Crystal record: Ge4SnSe2Te3 (R-3m)

This crystal was modelled from Pb4SnSe2Te3 (R-3m; itself made from Pb4SnTe5 by substitution) by replacing Pb by Ge.

Method
VASP relaxed the cell in r2SCAN, with PBE PAW potentials (Ge_d, Se, Sn_d, Te), a 500 eV cutoff, Gaussian smearing of 0.1 eV. A copy was also relaxed with PBEsol (VASP), the machine-learned potential PET-OMat-S and optPBE-vdW (VASP).

Computing times, on virtual CPUs of a shared Intel Xeon server
Method | k-points | One run
r2SCAN (VASP) | 9×9×9 | 2.7 min on 16 CPUs
PBEsol (VASP) | 9×9×9 | 3.2 min on 8 CPUs
optPBE-vdW (VASP) | 9×9×9 | 2.5 min on 12 CPUs
PET-OMat-S | n/a | under 1 s on 1 CPU
One run is the wall time to compute the 10-atom cell from scratch, at fixed geometry with those k-points, plus any analysis of its bands, orbitals and charges, which differs between methods.

A machine-learned potential finds that this structure, once disturbed, distorts and gains at least 19 meV per atom. Spin-orbit coupling is left out of the properties listed below, though the crystal holds Te. optPBE-vdW is a nonlocal van der Waals functional whose exchange was fitted to molecular dimers. optPBE-vdW typically makes a semiconductor's gap 1.0 eV too narrow.

Structure
The crystal is trigonal (R-3m). Its primitive cell in POSCAR format:
Ge4SnSe2Te3
1.0
-4.1811 0 0
2.0906 -3.621 0
2.0906 1.207 17.0354
Se Sn Te Ge
2 1 3 4
Direct
0.5979 0.2989 0.8968
0.4021 0.7011 0.1032
0 0 0
0 0.5 0.5
0.803 0.9015 0.7045
0.197 0.0985 0.2955
0.7958 0.3979 0.1936
0.5986 0.7993 0.3979
0.4014 0.2007 0.6021
0.2042 0.6021 0.8064

Sn has 6 Se at 2.99 Å.

Properties
Method | Band gap (eV) | Formation energy (eV/atom) | Volume per atom (Å³) | Bulk modulus (GPa)
r2SCAN | 0.20 | −0.104 | 25.79 | n/a
PBEsol | 0.06 | −0.185 | 24.97 | n/a
PET-OMat-S | n/a | −0.172 | 26.27 | 45
optPBE-vdW | 0.37 | −0.184 | 27.04 | n/a

Stability
At 0 K, PET-OMat-S finds it unstable, with imaginary vibration at the zone centre (down to 88i cm⁻¹).